Relaxed structures from a DFT study of C on Zr's site in ZrO2 (P42/nmc)

They can include metastable forms and reference structures, such as a clean host or a free molecule. Learned potentials proposed many of the starting structures, and made any amorphous part.

A periodic cell (CO96Zr47, charge +4), relaxed in r2SCAN:
144
Lattice="0 -7.2017 10.4544 7.2017 -10.8025 0 7.2017 10.8025 0" pbc="T T T"
O 8.098 -6.28 0.199
O 4.483 -2.764 0.229
O 8.065 -2.712 0.218
O 11.721 -2.715 0.219
O 8.085 0.876 0.244
O 4.493 4.507 0.219
O 4.511 -6.355 0.267
O 11.697 0.874 0.258
O 8.077 4.46 0.26
O 8.111 8.071 0.262
O 0.933 0.881 0.461
O 4.442 0.879 0.48
Zr 8.121 -8.015 1.287
Zr 4.535 -4.554 1.302
Zr 8.053 -4.506 1.264
Zr 11.717 -4.509 1.266
Zr 4.439 -1.029 1.304
Zr 8.061 -0.926 1.281
Zr 11.702 -0.936 1.277
Zr 8.078 2.67 1.305
Zr 11.717 2.653 1.313
Zr 4.464 2.768 1.327
Zr 8.048 6.27 1.303
Zr 0.954 -0.978 1.383
O 9.869 -7.796 2.226
O 9.879 -4.531 2.301
O 9.886 -0.944 2.301
O 6.343 -8.269 2.398
O 2.695 -4.521 2.367
O 6.306 -4.548 2.352
O 2.735 -1.14 2.419
O 13.495 -0.865 2.391
O 6.206 -0.75 2.415
O 6.288 2.566 2.388
O 9.894 2.693 2.352
O 6.274 6.292 2.36
O 4.567 -2.806 2.833
O 8.038 -2.651 2.845
O 11.691 -2.699 2.845
O 8.16 0.867 2.843
O 4.524 -6.374 2.898
O 8.03 -6.279 2.86
O 0.85 -2.771 2.857
O 11.648 0.872 2.853
O 4.555 4.519 2.875
O 8.068 4.457 2.892
O 8.188 -10.042 3.206
O 4.275 1.207 3.303
Zr 9.885 -6.226 3.785
Zr 2.702 -2.908 3.793
Zr 6.15 -9.922 3.935
Zr 2.68 -6.397 3.896
Zr 6.294 -2.689 3.938
Zr 9.873 -2.676 3.871
Zr 13.464 -2.677 3.882
Zr 6.471 0.887 3.914
Zr 9.905 0.886 3.925
Zr 6.291 -6.328 3.953
Zr 6.292 4.508 3.986
O 9.004 -10.46 4.313
C 3.766 1.51 4.433
O 10.344 -8.207 4.724
O 9.881 -4.445 4.911
O 6.409 -11.704 5.035
O 6.415 -8.167 5.039
O 2.724 -4.645 4.957
O 6.278 -4.497 4.964
O 13.617 -4.436 4.968
O 6.211 -0.871 5.047
O 9.881 -0.902 4.965
O 6.15 2.631 5.034
O 9.917 2.664 5.005
O 4.292 -2.622 5.424
O 8.393 -9.97 5.535
O 4.529 -9.924 5.464
O 8.262 -6.366 5.456
O 11.732 -6.225 5.513
O 8.055 -2.686 5.478
O 11.729 -2.671 5.457
O 1.211 -2.625 5.453
O 4.145 0.831 5.49
O 8.064 0.901 5.45
O 8.039 4.448 5.534
O 4.589 -6.353 5.55
Zr 0.926 -4.494 6.519
Zr 4.491 -4.512 6.52
Zr 8.121 -4.498 6.514
Zr 11.713 -4.441 6.535
Zr 8.129 -0.913 6.542
Zr 7.99 -11.807 6.641
Zr 4.468 -8.126 6.583
Zr 8.007 -8.026 6.635
Zr 11.671 -0.914 6.555
Zr 8.124 2.684 6.59
Zr 11.781 -7.953 6.667
Zr 4.625 -0.993 6.667
O 9.913 -11.703 7.404
O 9.898 -8.101 7.486
O 6.227 -11.743 7.649
O 2.695 -8.097 7.62
O 9.909 -4.605 7.553
O 6.303 -4.511 7.563
O 13.509 -4.49 7.576
O 2.716 -4.421 7.551
O 9.896 -0.913 7.586
O 6.251 -8.103 7.65
O 6.384 -0.942 7.659
O 6.363 2.72 7.659
O 8.053 -9.925 8.026
O 8.068 -13.476 8.069
O 4.477 -9.913 8.09
O 8.06 -6.367 8.088
O 11.737 -6.37 8.13
O 8.137 -2.775 8.085
O 4.546 -2.659 8.063
O 11.664 -2.744 8.095
O 4.559 0.885 8.051
O 8.116 0.888 8.089
O 0.933 -6.255 8.183
O 4.473 -6.275 8.193
Zr 9.909 -9.913 9.057
Zr 9.89 -6.316 9.144
Zr 2.706 -2.721 9.102
Zr 6.262 -13.544 9.158
Zr 2.689 -9.951 9.17
Zr 6.271 -9.923 9.166
Zr 2.701 -6.33 9.238
Zr 6.281 -6.317 9.199
Zr 13.536 -6.325 9.213
Zr 6.349 -2.739 9.163
Zr 9.894 -2.74 9.177
Zr 6.333 0.896 9.19
O 9.909 -11.691 10.078
O 9.884 -8.139 10.129
O 6.317 -15.321 10.219
O 6.272 -11.729 10.213
O 2.698 -8.145 10.242
O 6.257 -8.129 10.232
O 13.533 -8.119 10.238
O 2.691 -4.495 10.151
O 6.276 -4.522 10.212
O 9.893 -4.537 10.195
O 9.887 -0.952 10.202
O 6.322 -0.923 10.222

A periodic cell (CO96Zr47, charge -2), relaxed in r2SCAN:
144
Lattice="0 -7.2017 10.4544 7.2017 -10.8025 0 7.2017 10.8025 0" pbc="T T T"
O 4.457 0.944 0.133
O 4.56 -2.685 0.246
O 8.109 8.051 0.235
O 4.583 -6.311 0.304
O 8.094 -6.256 0.255
O 8.148 -2.681 0.316
O 11.753 -2.727 0.315
O 8.214 0.887 0.309
O 11.77 0.866 0.304
O 4.522 4.442 0.266
O 8.155 4.449 0.264
O 0.964 0.866 0.444
Zr 4.558 -0.799 1.248
Zr 8.139 -8.029 1.262
Zr 11.705 -4.565 1.298
Zr 4.521 -4.452 1.301
Zr 8.107 -4.471 1.328
Zr 0.927 -0.988 1.299
Zr 8.103 2.686 1.341
Zr 8.105 6.249 1.311
Zr 8.152 -0.891 1.351
Zr 11.729 -0.923 1.365
Zr 4.454 2.64 1.373
Zr 11.755 2.675 1.35
O 2.795 -1.328 2.069
O 6.425 -8.432 2.329
O 9.871 -7.975 2.303
O 2.742 -4.648 2.294
O 9.912 -4.495 2.325
O 6.32 -1.03 2.325
O 9.921 2.586 2.316
O 6.291 2.742 2.336
O 6.276 6.116 2.298
O 6.319 -4.539 2.364
O 9.917 -0.963 2.382
O 13.563 -0.937 2.377
O 4.592 0.841 2.674
O 0.847 -3.002 2.826
O 4.561 -6.452 2.888
O 8.044 -6.33 2.897
O 4.515 -2.862 2.935
O 8.122 -2.759 2.922
O 11.747 -2.739 2.916
O 8.058 0.849 2.906
O 11.684 0.811 2.924
O 8.141 4.441 2.894
O 4.475 4.458 2.939
O 8.347 -10.204 3.283
C 1.662 -0.462 3.823
Zr 9.866 -6.439 3.915
Zr 2.734 -6.229 3.923
Zr 13.542 -2.657 3.918
Zr 2.617 -2.552 3.862
Zr 6.293 -2.636 3.868
Zr 6.182 0.929 3.885
Zr 9.866 0.918 3.936
Zr 6.315 4.518 3.918
Zr 6.235 -9.846 4.026
Zr 6.281 -6.161 3.993
Zr 9.934 -2.771 3.96
O 2.57 -0.414 4.747
O 6.097 -8.003 4.89
O 2.665 -4.423 4.91
O 13.599 -4.443 4.939
O 6.505 2.704 4.892
O 9.964 2.737 4.913
O 6.214 -11.743 5.008
O 9.906 -4.608 4.971
O 6.2 -4.36 5
O 6.358 -0.896 4.963
O 9.957 -0.923 4.957
O 9.86 -7.928 5.229
O 4.515 -9.888 5.511
O 11.908 -6.311 5.538
O 4.445 -6.17 5.489
O 7.891 -6.249 5.536
O 8.186 -2.708 5.519
O 11.652 -2.748 5.525
O 0.985 -2.574 5.493
O 4.29 -2.497 5.49
O 8.247 0.9 5.538
O 8.166 4.554 5.534
O 4.757 0.978 5.564
O 7.664 -9.81 5.727
Zr 4.486 -8.017 6.487
Zr 0.889 -4.421 6.486
Zr 4.443 -4.343 6.478
Zr 8.128 -0.883 6.515
Zr 11.668 -0.904 6.51
Zr 8.063 2.727 6.516
Zr 7.999 -11.609 6.627
Zr 11.622 -8.088 6.56
Zr 8.147 -8.049 6.579
Zr 8.104 -4.471 6.569
Zr 11.7 -4.527 6.555
Zr 4.578 -0.769 6.574
O 9.893 -11.624 7.452
O 2.684 -8.06 7.519
O 2.673 -4.426 7.545
O 6.233 -11.688 7.635
O 6.273 -8.036 7.57
O 6.265 -4.473 7.565
O 9.901 -4.501 7.587
O 13.506 -4.47 7.56
O 6.338 -0.897 7.586
O 9.897 -0.908 7.579
O 6.286 2.716 7.577
O 9.893 -8.145 7.722
O 4.465 -6.259 8.038
O 8.078 -13.432 8.109
O 4.479 -9.872 8.091
O 8.118 -6.283 8.141
O 11.685 -6.29 8.142
O 4.504 -2.665 8.108
O 8.104 -2.725 8.131
O 11.693 -2.71 8.132
O 8.101 0.91 8.104
O 8.084 -9.919 8.213
O 0.873 -6.285 8.167
O 4.511 0.88 8.16
Zr 2.694 -9.906 9.122
Zr 2.693 -6.307 9.108
Zr 6.243 -6.289 9.072
Zr 2.686 -2.708 9.115
Zr 6.273 -13.481 9.177
Zr 6.237 -9.873 9.161
Zr 9.9 -9.89 9.196
Zr 9.895 -6.311 9.224
Zr 13.481 -6.319 9.167
Zr 6.3 -2.752 9.168
Zr 9.903 -2.714 9.166
Zr 6.328 0.884 9.167
O 2.695 -8.1 10.087
O 2.626 -4.487 10.14
O 6.347 -15.306 10.177
O 6.326 -11.67 10.204
O 9.936 -11.722 10.15
O 13.559 -8.119 10.2
O 6.308 -8.045 10.183
O 6.381 -4.546 10.178
O 10.009 -4.505 10.195
O 6.328 -0.94 10.175
O 9.952 -0.903 10.17
O 9.969 -8.113 10.263

A periodic cell (CO96Zr47, charge -4), relaxed in r2SCAN:
144
Lattice="0 -7.2017 10.4544 7.2017 -10.8025 0 7.2017 10.8025 0" pbc="T T T"
O 4.502 0.963 0.088
O 8.154 4.453 0.243
O 8.126 8.119 0.233
O 4.611 -6.318 0.293
O 8.107 -6.316 0.271
O 11.697 -2.765 0.341
O 4.636 -2.71 0.285
O 8.152 -2.704 0.297
O 8.251 0.888 0.322
O 11.706 0.882 0.325
O 4.555 4.45 0.258
O 0.937 0.815 0.352
Zr 4.629 -0.781 1.188
Zr 8.183 -8.104 1.267
Zr 11.737 -4.574 1.324
Zr 4.557 -4.48 1.327
Zr 8.136 -4.497 1.309
Zr 8.168 -0.901 1.339
Zr 4.545 2.641 1.347
Zr 8.145 2.692 1.334
Zr 11.781 2.697 1.341
Zr 8.146 6.279 1.257
Zr 11.733 -0.923 1.361
Zr 1.108 -0.959 1.495
O 2.752 -4.81 2.2
O 2.969 -1.342 2.164
O 6.425 -8.421 2.285
O 9.949 -7.979 2.258
O 6.368 -4.625 2.34
O 9.935 -4.55 2.316
O 6.332 -1.16 2.282
O 13.586 -0.996 2.333
O 9.954 2.539 2.321
O 6.343 2.768 2.328
O 6.327 6.141 2.285
O 9.92 -1.022 2.373
O 4.705 0.839 2.617
O 0.969 -3.046 2.793
O 4.562 -6.464 2.872
O 8.074 -6.428 2.937
O 8.139 -2.841 2.904
O 8.051 0.798 2.896
O 8.146 4.41 2.899
O 4.52 4.471 2.925
O 4.514 -3.066 3.02
O 11.777 -2.781 2.971
O 11.728 0.706 2.967
O 8.384 -10.139 3.051
C 8.443 -11.304 3.893
Zr 6.446 -9.99 3.934
Zr 9.915 -6.472 3.893
Zr 2.747 -6.223 3.893
Zr 6.334 -2.714 3.863
Zr 13.669 -2.588 3.87
Zr 2.678 -2.482 3.922
Zr 6.232 0.923 3.92
Zr 9.923 0.89 3.949
Zr 6.35 4.563 3.915
Zr 6.287 -6.288 3.989
Zr 9.954 -2.797 3.957
O 5.873 -8.12 4.79
O 2.382 -0.539 4.758
O 2.618 -4.421 4.875
O 13.484 -4.384 4.924
O 9.748 -0.961 4.918
O 6.291 -0.936 4.925
O 6.386 2.723 4.904
O 9.792 2.749 4.904
O 5.89 -11.774 5.003
O 9.759 -4.674 4.952
O 6.136 -4.447 4.975
O 9.843 -7.932 5.245
O 11.847 -6.293 5.513
O 4.358 -6.213 5.479
O 8.049 -2.763 5.506
O 0.875 -2.595 5.456
O 4.228 -2.513 5.532
O 8.09 0.897 5.522
O 8.037 4.579 5.517
O 4.164 -9.918 5.62
O 7.762 -6.335 5.598
O 11.368 -2.775 5.63
O 4.696 0.948 5.553
O 7.576 -9.694 5.716
Zr 8.059 -11.536 6.424
Zr 4.482 -8.07 6.455
Zr 11.676 -8.088 6.52
Zr 0.868 -4.413 6.482
Zr 4.443 -4.399 6.464
Zr 8.12 -0.92 6.469
Zr 8.078 2.722 6.478
Zr 8.105 -4.519 6.551
Zr 11.702 -4.533 6.556
Zr 11.666 -0.92 6.57
Zr 4.579 -0.784 6.586
Zr 8.214 -8.041 6.676
O 9.88 -11.601 7.44
O 2.66 -8.05 7.545
O 6.25 -8.006 7.536
O 2.659 -4.433 7.509
O 13.494 -4.406 7.546
O 6.287 -11.628 7.59
O 6.26 -4.493 7.555
O 9.9 -4.513 7.59
O 6.346 -0.927 7.574
O 9.834 -0.905 7.588
O 6.295 2.73 7.562
O 9.993 -8.111 7.746
O 4.443 -6.235 8.018
O 8.096 -13.449 8.089
O 4.484 -9.876 8.143
O 0.865 -6.248 8.129
O 8.101 -2.764 8.109
O 4.498 -2.679 8.113
O 8.095 0.945 8.097
O 8.126 -9.809 8.176
O 8.142 -6.308 8.162
O 11.725 -6.24 8.15
O 11.704 -2.641 8.163
O 4.535 0.845 8.168
Zr 6.228 -6.285 9.03
Zr 2.671 -9.885 9.124
Zr 6.277 -9.912 9.15
Zr 2.675 -6.326 9.095
Zr 2.672 -2.726 9.098
Zr 9.889 -2.698 9.149
Zr 6.311 -13.503 9.158
Zr 9.928 -9.904 9.196
Zr 13.509 -6.351 9.182
Zr 9.942 -6.303 9.241
Zr 6.301 -2.744 9.155
Zr 6.348 0.901 9.177
O 9.906 -11.746 10.131
O 2.789 -8.094 10.14
O 6.347 -8.037 10.141
O 2.634 -4.512 10.11
O 9.938 -0.879 10.15
O 6.344 -15.328 10.158
O 6.381 -11.696 10.178
O 13.385 -8.129 10.167
O 6.396 -4.544 10.166
O 9.999 -4.475 10.194
O 6.354 -0.922 10.159
O 9.964 -8.126 10.265

A periodic cell (CO96Zr47, charge -3, atomic moments summing to 0.7 μB), relaxed in r2SCAN:
144
Lattice="0 -7.2017 10.4544 7.2017 -10.8025 0 7.2017 10.8025 0" pbc="T T T"
O 4.475 0.932 0.103
O 8.103 -6.294 0.249
O 8.153 4.433 0.237
O 8.121 8.078 0.239
O 4.597 -6.322 0.284
O 11.734 -2.752 0.319
O 4.59 -2.708 0.256
O 8.151 -2.707 0.295
O 8.233 0.878 0.304
O 11.738 0.859 0.297
O 4.539 4.441 0.251
O 0.953 0.842 0.379
Zr 4.577 -0.805 1.217
Zr 8.166 -8.072 1.259
Zr 11.725 -4.576 1.304
Zr 4.544 -4.481 1.302
Zr 8.127 -4.495 1.307
Zr 8.16 -0.908 1.334
Zr 4.511 2.629 1.34
Zr 8.127 2.677 1.329
Zr 11.769 2.678 1.329
Zr 8.134 6.249 1.276
Zr 1.004 -0.965 1.373
Zr 11.724 -0.933 1.351
O 2.854 -1.339 2.116
O 2.756 -4.754 2.232
O 6.418 -8.433 2.28
O 9.921 -7.972 2.26
O 6.349 -4.585 2.342
O 9.926 -4.539 2.311
O 6.322 -1.109 2.288
O 13.565 -0.97 2.348
O 9.937 2.559 2.314
O 6.321 2.741 2.326
O 6.307 6.112 2.276
O 9.922 -1.005 2.37
O 4.648 0.832 2.636
O 0.922 -3.052 2.811
O 4.563 -6.466 2.862
O 8.059 -6.39 2.908
O 8.139 -2.801 2.896
O 11.771 -2.778 2.938
O 8.055 0.808 2.891
O 11.7 0.755 2.928
O 8.145 4.415 2.882
O 4.503 4.46 2.921
O 4.515 -2.966 2.969
O 8.36 -10.134 3.13
Zr 6.332 -2.685 3.849
C 8.538 -11.27 3.872
Zr 9.894 -6.467 3.887
Zr 2.744 -6.241 3.892
Zr 9.957 -2.794 3.949
Zr 13.635 -2.621 3.882
Zr 2.665 -2.529 3.89
Zr 6.205 0.916 3.891
Zr 9.896 0.893 3.942
Zr 6.335 4.535 3.904
Zr 6.326 -9.936 3.965
Zr 6.281 -6.232 3.979
O 2.414 -0.522 4.723
O 5.965 -8.076 4.806
O 9.811 -4.655 4.95
O 2.644 -4.433 4.872
O 13.523 -4.422 4.922
O 9.838 -0.954 4.937
O 6.31 -0.929 4.933
O 6.427 2.702 4.895
O 9.86 2.732 4.906
O 5.994 -11.775 5.005
O 6.144 -4.407 4.971
O 9.839 -7.937 5.23
O 4.333 -9.912 5.542
O 11.867 -6.312 5.511
O 4.393 -6.205 5.472
O 8.1 -2.749 5.496
O 0.905 -2.608 5.471
O 4.224 -2.507 5.508
O 4.708 0.949 5.545
O 8.158 0.888 5.517
O 8.088 4.556 5.507
O 7.804 -6.308 5.562
O 11.475 -2.779 5.577
O 7.596 -9.773 5.713
Zr 8.045 -11.596 6.514
Zr 4.48 -8.06 6.453
Zr 11.658 -8.097 6.526
Zr 8.108 -4.508 6.548
Zr 11.7 -4.544 6.541
Zr 0.871 -4.437 6.476
Zr 4.442 -4.385 6.464
Zr 8.129 -0.916 6.479
Zr 11.666 -0.925 6.533
Zr 8.074 2.71 6.485
Zr 8.187 -8.063 6.62
Zr 4.589 -0.786 6.573
O 9.89 -11.601 7.434
O 2.674 -8.057 7.523
O 6.255 -8.018 7.532
O 6.266 -4.491 7.548
O 2.663 -4.435 7.514
O 13.499 -4.434 7.542
O 6.269 -11.668 7.596
O 9.902 -4.52 7.578
O 6.35 -0.919 7.569
O 9.858 -0.908 7.578
O 6.294 2.719 7.561
O 9.951 -8.138 7.724
O 4.456 -6.244 8.018
O 8.098 -13.432 8.089
O 4.482 -9.885 8.107
O 0.87 -6.264 8.133
O 8.133 -6.314 8.141
O 11.709 -6.276 8.133
O 8.106 -2.757 8.106
O 4.502 -2.677 8.099
O 11.699 -2.671 8.141
O 8.101 0.929 8.097
O 8.106 -9.855 8.18
O 4.53 0.857 8.157
Zr 6.237 -6.301 9.041
Zr 6.299 -13.499 9.148
Zr 2.686 -9.908 9.119
Zr 6.259 -9.902 9.144
Zr 2.689 -6.326 9.086
Zr 6.303 -2.758 9.15
Zr 2.683 -2.729 9.102
Zr 9.899 -2.718 9.147
Zr 9.915 -9.908 9.181
Zr 9.925 -6.319 9.221
Zr 13.496 -6.346 9.165
Zr 6.343 0.889 9.168
O 6.347 -15.325 10.148
O 9.924 -11.742 10.131
O 2.734 -8.105 10.104
O 6.328 -8.056 10.149
O 2.636 -4.509 10.114
O 6.356 -11.69 10.181
O 13.501 -8.129 10.187
O 6.37 -4.557 10.165
O 10.01 -4.501 10.183
O 6.351 -0.94 10.153
O 9.94 -0.904 10.152
O 9.966 -8.13 10.255

A periodic cell (CO96Zr47, charge -1, atomic moments summing to 0.7 μB), relaxed in r2SCAN:
144
Lattice="0 -7.2017 10.4544 7.2017 -10.8025 0 7.2017 10.8025 0" pbc="T T T"
O 4.462 0.859 0.155
O 8.089 8.034 0.248
O 4.521 -6.302 0.268
O 8.098 -6.288 0.263
O 4.493 -2.686 0.254
O 8.123 -2.712 0.256
O 11.727 -2.724 0.303
O 8.127 0.89 0.263
O 11.734 0.89 0.27
O 4.504 4.471 0.253
O 8.107 4.47 0.263
O 0.882 0.885 0.467
Zr 11.72 -4.56 1.311
Zr 4.511 -4.474 1.288
Zr 8.11 -4.499 1.327
Zr 0.933 -1.01 1.284
Zr 8.081 -0.912 1.301
Zr 11.727 -0.913 1.318
Zr 4.503 2.609 1.302
Zr 8.101 2.672 1.298
Zr 11.701 2.705 1.301
Zr 8.108 6.249 1.317
Zr 8.14 -8.062 1.354
Zr 4.456 -0.862 1.353
O 9.957 -7.767 2.211
O 2.71 -4.546 2.315
O 6.297 -4.481 2.327
O 2.68 -1.067 2.306
O 6.292 -1.008 2.332
O 9.887 -0.886 2.306
O 9.883 2.698 2.323
O 6.311 2.79 2.335
O 6.321 6.331 2.343
O 6.285 -8.175 2.352
O 9.917 -4.538 2.365
O 13.571 -0.718 2.353
O 4.588 0.909 2.674
O 4.52 -6.334 2.874
O 8.051 -6.278 2.884
O 0.864 -2.715 2.894
O 4.501 -2.748 2.9
O 8.141 -2.734 2.874
O 11.732 -2.627 2.893
O 8.035 0.894 2.874
O 11.637 0.899 2.876
O 8.125 4.531 2.896
O 4.558 4.597 2.913
O 8.241 -9.542 3.27
Zr 6.171 -9.913 3.918
Zr 2.733 -6.263 3.924
Zr 6.296 -6.322 3.928
Zr 9.915 -6.329 3.861
Zr 6.315 -2.706 3.914
Zr 9.921 -2.705 3.919
Zr 2.694 -2.637 3.89
Zr 6.157 0.885 3.882
Zr 9.814 0.894 3.904
Zr 6.333 4.447 3.889
Zr 13.495 -2.765 3.984
C 9.001 -9.482 4.388
O 9.559 -8.291 4.758
O 6.377 -4.541 4.941
O 9.963 -4.49 4.944
O 6.43 -0.886 4.912
O 9.959 -0.906 4.928
O 9.954 2.707 4.928
O 6.346 -11.698 4.954
O 6.355 -8.104 5
O 13.382 -4.609 4.968
O 2.756 -4.458 4.954
O 6.341 2.694 4.972
O 2.685 -1.159 5.21
O 4.567 -9.907 5.479
O 8.244 -9.921 5.502
O 11.497 -6.463 5.496
O 4.519 -6.296 5.472
O 8.19 -6.287 5.514
O 0.733 -2.805 5.516
O 4.712 -2.708 5.509
O 8.149 -2.704 5.49
O 11.754 -2.725 5.524
O 4.655 0.862 5.527
O 8.221 0.906 5.521
O 8.152 4.495 5.519
Zr 8.174 -11.824 6.54
Zr 4.503 -8.097 6.505
Zr 11.687 -4.591 6.501
Zr 4.514 -4.489 6.518
Zr 8.116 -4.483 6.509
Zr 4.44 -0.91 6.512
Zr 8.081 -0.899 6.525
Zr 11.73 -0.925 6.535
Zr 8.124 2.676 6.532
Zr 11.788 -8.207 6.566
Zr 8.09 -8.028 6.604
Zr 0.901 -4.55 6.584
O 9.936 -8.099 7.499
O 9.914 -0.915 7.547
O 6.323 -11.73 7.572
O 2.717 -8.108 7.553
O 6.276 -8.092 7.589
O 2.71 -4.538 7.557
O 6.324 -4.524 7.562
O 9.902 -4.541 7.564
O 13.504 -4.505 7.574
O 6.294 -0.924 7.564
O 6.34 2.679 7.593
O 9.911 -11.67 7.691
O 8.138 -13.504 8.102
O 4.51 -9.92 8.089
O 8.093 -9.867 8.097
O 8.109 -6.366 8.116
O 4.507 -6.306 8.058
O 11.745 -6.3 8.114
O 4.482 -2.742 8.102
O 8.108 -2.718 8.107
O 11.703 -2.718 8.112
O 4.502 0.908 8.137
O 8.106 0.876 8.111
O 0.896 -6.309 8.181
Zr 6.302 -13.503 9.138
Zr 2.717 -9.933 9.13
Zr 6.3 -9.906 9.146
Zr 2.739 -6.321 9.128
Zr 6.288 -6.329 9.131
Zr 9.936 -6.317 9.132
Zr 6.291 -2.732 9.13
Zr 9.914 -2.717 9.132
Zr 9.887 -9.935 9.163
Zr 13.503 -6.306 9.212
Zr 2.72 -2.708 9.197
Zr 6.305 0.855 9.158
O 6.319 -15.296 10.189
O 6.302 -11.697 10.177
O 9.918 -11.714 10.239
O 2.633 -8.124 10.155
O 6.338 -8.105 10.185
O 9.943 -8.111 10.15
O 13.516 -8.141 10.192
O 2.66 -4.536 10.155
O 6.295 -4.539 10.175
O 9.933 -4.518 10.166
O 6.292 -0.946 10.179
O 9.917 -0.92 10.162

A periodic cell (CO96Zr47, charge +1, atomic moments summing to 0.8 μB), relaxed in r2SCAN:
144
Lattice="0 -7.2017 10.4544 7.2017 -10.8025 0 7.2017 10.8025 0" pbc="T T T"
O 8.062 -6.241 0.2
O 4.463 -2.732 0.219
O 4.506 4.56 0.197
O 8.11 8.064 0.22
O 4.52 -6.334 0.265
O 8.069 -2.659 0.279
O 11.716 -2.664 0.283
O 4.422 0.906 0.348
O 8.046 0.909 0.259
O 11.735 0.908 0.26
O 8.067 4.463 0.263
O 0.942 0.904 0.353
Zr 8.119 -8.02 1.234
Zr 0.956 -0.968 1.245
Zr 4.462 2.778 1.228
Zr 4.498 -4.523 1.274
Zr 8.071 -4.475 1.267
Zr 11.707 -4.481 1.271
Zr 4.409 -0.967 1.252
Zr 8.005 -0.858 1.345
Zr 11.764 -0.861 1.34
Zr 8.048 2.678 1.329
Zr 11.733 2.677 1.33
Zr 8.084 6.276 1.279
O 9.894 -7.474 2.043
O 2.693 -4.552 2.314
O 6.281 -4.459 2.327
O 9.886 -4.407 2.322
O 2.681 -1.148 2.292
O 9.887 -0.869 2.276
O 9.887 2.694 2.316
O 6.296 6.342 2.323
O 6.387 -8.244 2.383
O 6.108 -0.607 2.372
O 13.665 -0.627 2.382
O 6.192 2.561 2.377
O 0.851 -2.757 2.846
O 4.527 -2.737 2.845
O 4.523 -6.366 2.867
O 8.017 -6.188 2.859
O 8.022 -2.554 2.881
O 11.751 -2.559 2.882
O 8.091 0.901 2.885
O 11.689 0.906 2.884
O 8.055 4.444 2.868
O 4.56 4.627 2.863
O 3.829 1.2 3.047
O 8.754 -9.592 3.052
C 2.693 1.575 3.55
Zr 9.889 -6.22 3.817
Zr 2.688 -2.728 3.834
Zr 2.688 -6.32 3.928
Zr 6.288 -6.308 3.9
Zr 6.265 -2.759 3.943
Zr 13.512 -2.748 3.936
Zr 9.887 -2.65 3.891
Zr 9.889 0.905 3.854
Zr 6.287 4.505 3.905
Zr 6.291 -9.896 4.016
Zr 6.283 0.905 4.012
O 9.901 -8.36 4.537
O 2.694 -4.51 4.9
O 9.89 -4.452 4.898
O 6.333 -0.969 4.949
O 9.889 -0.855 4.942
O 6.251 -11.771 4.959
O 6.278 -8.025 4.993
O 6.33 -4.547 4.977
O 13.462 -4.534 4.979
O 2.695 -0.943 5.014
O 9.891 2.654 4.954
O 6.301 2.778 4.987
O 4.606 -9.901 5.466
O 8.267 -6.369 5.464
O 11.528 -6.364 5.465
O 4.428 -6.301 5.5
O 0.91 -2.707 5.461
O 4.483 -2.717 5.462
O 8.132 -2.726 5.49
O 11.647 -2.725 5.492
O 7.975 0.905 5.465
O 8.151 4.505 5.502
O 7.827 -9.919 5.557
O 4.755 0.879 5.558
Zr 8.041 -11.693 6.519
Zr 4.483 -8.101 6.531
Zr 8.019 -8.138 6.532
Zr 11.765 -8.14 6.527
Zr 0.89 -4.496 6.539
Zr 4.489 -4.505 6.538
Zr 8.113 -4.542 6.502
Zr 11.673 -4.539 6.505
Zr 4.538 -0.897 6.519
Zr 8.088 -0.922 6.508
Zr 11.696 -0.926 6.513
Zr 8.097 2.705 6.531
O 9.892 -8.178 7.389
O 9.891 -11.767 7.487
O 2.692 -4.513 7.523
O 9.891 -0.893 7.54
O 6.268 -11.736 7.583
O 2.689 -8.101 7.552
O 6.273 -8.115 7.607
O 9.892 -4.554 7.55
O 6.314 -4.535 7.558
O 13.472 -4.529 7.562
O 6.315 -0.932 7.579
O 6.305 2.685 7.605
O 8.077 -13.536 8.074
O 4.487 -9.909 8.073
O 8.088 -9.938 8.119
O 0.882 -6.304 8.135
O 4.498 -6.306 8.134
O 8.088 -6.349 8.098
O 11.699 -6.346 8.1
O 4.507 -2.73 8.072
O 8.11 -2.727 8.091
O 11.674 -2.724 8.092
O 4.49 0.858 8.122
O 8.093 0.893 8.075
Zr 6.281 -13.499 9.124
Zr 2.689 -9.951 9.101
Zr 6.279 -9.898 9.139
Zr 9.889 -9.86 9.137
Zr 2.691 -6.305 9.142
Zr 9.897 -6.284 9.118
Zr 2.692 -2.664 9.086
Zr 6.304 -2.7 9.118
Zr 9.892 -2.734 9.138
Zr 6.299 0.9 9.138
Zr 6.304 -6.302 9.161
Zr 13.485 -6.3 9.165
O 9.886 -11.672 10.137
O 2.685 -8.126 10.144
O 9.896 -8.075 10.113
O 2.683 -4.481 10.086
O 6.332 -15.299 10.192
O 6.27 -11.693 10.175
O 6.256 -8.112 10.21
O 13.525 -8.114 10.21
O 6.241 -4.496 10.187
O 9.897 -4.524 10.174
O 6.31 -0.899 10.173
O 9.893 -0.942 10.155
